Gd3Al2Ge2 (Cmcm)

The starting structure is that of Tm3Ge4 (Cmcm), with Tm replaced by Gd, and the Ge on one of its sites replaced by Al.

VASP relaxed the atoms and the lattice in PBE+U, with PBE PAW potentials (Al, Ge_d, Gd), a 520 eV cutoff, Gaussian smearing of 0.1 eV, U = 6 eV on Gd f and 7×7×2 k-points along the computed cell's own vectors. The spins are collinear and spin–orbit coupling is left out, so no moment has an orbital part. An atom's moment is the part within a sphere round it, so the atoms' moments needn't add up to the cell's. In a test, a search of spin orders like the one below ended with antiparallel spins for three in four known antiferromagnets, and with parallel ones for seven in eight ferromagnets.

Computing times, on virtual CPUs of a shared Intel Xeon server
Method | k-points | Work | Runs | Total CPU time
PBE+U (VASP) | 7×7×2 | 1 cell of 14 atoms, relaxed | 6 | 39 h
A total includes any relaxation, mostly from another method's geometry, and further runs for band edges, spin states, other properties or references, whose cells and meshes can differ.

The PBE+U formation energy is against the pure elements, each relaxed by the same method, and has no fitted corrections. In a test on known compounds, such values lay typically 0.05 eV per atom from measured enthalpies, and over 0.18 in one case of ten. It doesn't show whether the crystal is stable against other compounds.

Net spin moment of the 14-atom cell: PBE+U gives 44.78 μB
Formation energy: PBE+U gives −0.553 eV/atom
Volume: PBE+U gives 23.15 Å³ per atom

In PBE+U the state given has parallel spins, and no gap or one of under 0.1 eV. Its spins started with sizes of 7 μB on Gd. The crystal was first relaxed from a start with parallel spins, and two other patterns of signs were then tried at that geometry. The first state is the one given. The nearest other had antiparallel spins that cancel, and lay 4 meV per atom of Gd above it. So small a difference leaves the true order open. The relaxation kept the symmetry of the atoms and their starting spins. Any distortions of under 0.02 Å were then averaged out.

The crystal is orthorhombic, Cmcm (No. 63), with a = 4.188 Å, b = 11.024 Å, c = 14.040 Å. These and the sites are of the conventional cell, and the computed one has 14 atoms.

Element | Site | Position | Spin moment in PBE+U (μB)
Al | 8f | 0, 0.4202, 0.1006 | −0.01
Ge | 4c | 0, 0.2816, 1/4 | −0.05
Ge | 4a | 0, 0, 0 | −0.04
Gd | 8f | 0, 0.7066, 0.1027 | 7.00
Gd | 4c | 0, 0.0030, 1/4 | 7.02